Relaxed structures: Al

In pure Al, a fraction x of the Al atoms was replaced by Ni. Every composition used one cell of 4 atoms, and the atoms and the lattice relaxed.

Al (Fm-3m), relaxed in revPBE (VASP):
{"group": "Fm-3m", "cell": {"a": 4.06}, "sites": [["Al", "4a", 0, 0, 0]]}

Al3Ni (Pm-3m), relaxed in PBEsol (Quantum ESPRESSO):
{"group": "Pm-3m", "cell": {"a": 3.809}, "sites": [["Al", "3c", 0, 0.5, 0.5], ["Ni", "1a", 0, 0, 0]]}

AlNi (P4/mmm), relaxed in PBEsol (Quantum ESPRESSO):
{"group": "P4/mmm", "cell": {"a": 2.877, "c": 2.833}, "sites": [["Al", "1d", 0.5, 0.5, 0.5], ["Ni", "1a", 0, 0, 0]]}

AlNi (P4/mmm), relaxed in revPBE (VASP):
{"group": "P4/mmm", "cell": {"a": 2.924, "c": 2.879}, "sites": [["Al", "1d", 0.5, 0.5, 0.5], ["Ni", "1a", 0, 0, 0]]}

AlNi (P4/mmm), relaxed in r2SCAN (VASP):
{"group": "P4/mmm", "cell": {"a": 2.877, "c": 2.829}, "sites": [["Al", "1d", 0.5, 0.5, 0.5], ["Ni", "1a", 0, 0, 0]]}

Ni (Fm-3m), spin-polarized, relaxed in revPBE (VASP):
{"group": "Fm-3m", "cell": {"a": 3.542}, "sites": [["Ni", "4a", 0, 0, 0]]}
